Hexagonal Au2Zn4GeSi from first principles

Au2Zn4GeSi was derived from Rh2Zn4GeSi (P-6m2) by replacing Rh by Au.

How was it computed?
Structure relaxed by r2SCAN in our DFT code. Relaxed separately: PBEsol (our DFT code), the machine-learned potential MACE-MPA-0 and SOGGA (VASP).

Computing times, on virtual CPUs of a shared AMD EPYC server
Method | k-points | One run
r2SCAN (our DFT code) | 10×10×4 | 64 s on 1 CPU
r2SCAN (GPAW) | 10×10×4 | not given
PBEsol (our DFT code) | 10×10×4 | 39 s on 1 CPU
SOGGA (VASP) | 10×10×4 | not given
r2SCAN+D3(BJ) (our DFT code) | 10×10×4 | 37 s on 1 CPU
HSE06 (our DFT code) | 8×8×3 | 49 s on 4 CPUs
MACE-MPA-0 | n/a | under 1 s on 1 CPU
One run is the wall time to compute the 8-atom cell from scratch, at fixed geometry with those k-points, plus any analysis of its bands, orbitals and charges, which differs between methods.

A machine-learned potential finds that this structure, once disturbed, distorts and gains at least 105 meV per atom. SOGGA is a GGA for solids, which keeps the gradient expansion to second order. The density of states is a broadened average over interpolated bands, and can be 20% or more from the value at the Fermi level itself.

Where are the atoms?
The crystal is hexagonal (P-6m2). Its primitive cell in extended XYZ format, in Å:
8
Lattice="4.4852 0 0 -2.2426 3.8843 0 0 0 7.809" pbc="T T T"
Si 2.243 1.295 3.905
Zn 0 0 2.596
Zn 0 0 5.213
Zn 0 2.59 1.321
Zn 0 2.59 6.488
Ge 2.243 1.295 0
Au 0 0 0
Au 0 2.59 3.905

What does the calculation predict?
Method | Formation energy (eV/atom) | Volume per atom (Å³) | Density of states at E_F (states/eV per atom)
r2SCAN | 0.190 | 17.01 | 0.42
PBEsol | 0.115 | 16.72 | 0.42
MACE-MPA-0 | 0.096 | 17.25 | n/a
SOGGA | 0.104 | 16.47 | 0.43

It has no band gap in r2SCAN. It has none in HSE06 either. With 13×13×6 k-points in place of 10×10×4, r2SCAN gives a density of states at E_F of 0.38 states/eV per atom.

What is known of its stability?
At 0 K, PBEsol finds it unstable, with imaginary vibration at the zone centre (down to 150i cm⁻¹). In r2SCAN it is unstable against its elements.